Crystal record: LiLaMn2O6 (Pmc21)

The starting structure is that of LiNdTi2O6 (Pmc21), with Ti replaced by Mn, and Nd replaced by La.

VASP relaxed the atoms and the lattice in PBE+U, with PBE PAW potentials (Li_sv, O, Mn_pv, La), a 520 eV cutoff, Gaussian smearing of 0.05 eV, U = 3.9 eV on Mn d and 3×4×4 k-points along the computed cell's own vectors. r2SCAN was run once at that geometry, with no U, from the same starting spins. The spins are collinear and spin–orbit coupling is left out, so no moment has an orbital part. An atom's moment is the part within a sphere round it, so the atoms' moments needn't add up to the cell's. In a test, such moments on V to Ni lay typically 0.2 to 0.4 μB from measured ordered moments. In a test, a search of spin orders like the one below ended with antiparallel spins for three in four known antiferromagnets, and with parallel ones for seven in eight ferromagnets.

Computing times, on virtual CPUs of a shared server
Method | k-points | Work | Runs | Total CPU time
PBE+U (VASP) | 3×4×4 | 1 cell of 20 atoms, relaxed | 4 | 72 min
r2SCAN (VASP) | 3×4×4 | 1 cell of 20 atoms, fixed geometry | 1 | 50 min
A total includes any relaxation, mostly from another method's geometry, and further runs for band edges, spin states, other properties or references, whose cells and meshes can differ.

The PBE+U formation energy is against the pure elements, each relaxed by the same method but with no U on Mn. It includes the fitted corrections of Wang et al. (2021) that the Materials Project uses: −0.687 eV for each O and −1.668 eV for each Mn. In a test on known compounds, such values lay typically 0.05 eV per atom from measured enthalpies, and over 0.18 in one case of ten. It doesn't show whether the crystal is stable against other compounds.

The crystal is orthorhombic, Pmc21 (No. 26), with a = 7.658 Å, b = 5.309 Å, c = 5.419 Å. These and the sites are of the conventional cell, and the computed one has 20 atoms.

Element | Site | Position | Spin moment in PBE+U (μB) | Spin moment in r2SCAN (μB)
Li | 2b | 1/2, 0.7211, 0.1326 | 0.00 | 0.00
O | 4c | 0.2872, 0.0530, 0.5484 | −0.09 | 0.01
O | 4c | 0.2118, 0.5276, 0.4715 | −0.09 | −0.01
O | 2a | 0, 0.1936, 0.2464 | −0.06 | 0.00
O | 2b | 1/2, 0.3542, 0.2564 | −0.13 | −0.02
Mn | 4c | 0.2695, 0.2457, 0.2343 | 3.22 | 2.92
La | 2a | 0, 0.7421, 0.2162 | 0.02 | 0.01

Net spin moment of the 20-atom cell: PBE+U gives 12.00 μB, r2SCAN gives 12.00 μB
Formation energy: PBE+U gives −2.405 eV/atom
Volume: PBE+U gives 11.02 Å³ per atom

In PBE+U the state given has parallel spins, and a gap at the computed k-points. Its spins started with sizes of 5 μB on Mn. The crystal was first relaxed from a start with parallel spins, and two other patterns of signs were then tried at that geometry. The first state is the one given. The nearest other had antiparallel spins that cancel, and lay 37 meV per atom of Mn above it. An order that wasn't tried may lie lower. The relaxation kept the symmetry of the atoms and their starting spins. Any distortions of under 0.02 Å were then averaged out.